Relaxed structures: GeSb2SeTe3

One point defect at a time was put into a sheet of GeSb2SeTe3: Ge vacancy; Te vacancy (next to 3 Ge and 3 Sb). The perfect cell has 28 atoms. Its lattice was held, and the atoms relaxed.

A neutral Ge vacancy in a sheet of GeSb2SeTe3, 28-atom cell, spin-polarized, relaxed in PBEsol (GPAW):
27
Lattice="8.2587 0 0 -4.1293 7.1522 0 0 0 23.754" pbc="T T F"
Te 0 0.008 6.56
Te 4.129 0 6.562
Te -2.057 3.572 6.56
Te 2.057 3.572 6.56
Sb 2.071 1.188 8.309
Sb 6.187 1.188 8.309
Sb 0 4.776 8.309
Sb 4.129 4.768 8.302
Se 0 2.384 10.104
Se 4.129 2.388 10.074
Se -2.068 5.958 10.074
Se 2.068 5.958 10.074
Sb 0 0.011 11.895
Sb 4.129 0 11.888
Sb -2.055 3.571 11.895
Sb 2.055 3.571 11.895
Te 2.064 1.192 13.66
Te 6.195 1.192 13.66
Te 0 4.767 13.66
Te 4.129 4.768 13.685
Ge 4.129 2.503 15.894
Ge -2.167 5.901 15.894
Ge 2.167 5.901 15.894
Te 0 0.239 16.941
Te -1.858 3.457 16.941
Te 1.858 3.457 16.941
Te 4.129 0 17.068

A neutral Te vacancy (next to 3 Ge and 3 Sb) in a sheet of GeSb2SeTe3, 28-atom cell, relaxed in PBEsol (GPAW):
27
Lattice="8.2587 0 0 -4.1293 7.1522 0 0 0 23.754" pbc="T T F"
Te 4.131 0.036 6.576
Te 8.241 0.003 6.6
Te -2.071 3.586 6.589
Te 2.085 3.579 6.576
Sb -0.027 4.766 8.249
Sb 2.061 1.203 8.349
Sb 6.2 1.176 8.338
Sb 4.107 4.801 8.338
Se 0.007 2.384 10.073
Se 4.107 2.385 10.105
Se -2.072 5.986 10.073
Se 2.084 5.984 10.235
Sb 4.048 7.118 11.745
Sb 3.874 0.238 11.96
Sb 2.132 3.255 11.96
Sb -2.027 3.611 12.01
Te 6.143 1.176 13.619
Te 0.052 4.811 13.615
Te 4.079 4.752 13.619
Ge -0.007 2.406 15.687
Ge 4.124 2.394 15.722
Ge -2.061 5.963 15.687
Ge 2.042 5.96 15.768
Te 8.244 0.005 17.149
Te -2.056 3.594 17.123
Te 4.111 0.001 17.175
Te 2.045 3.579 17.175
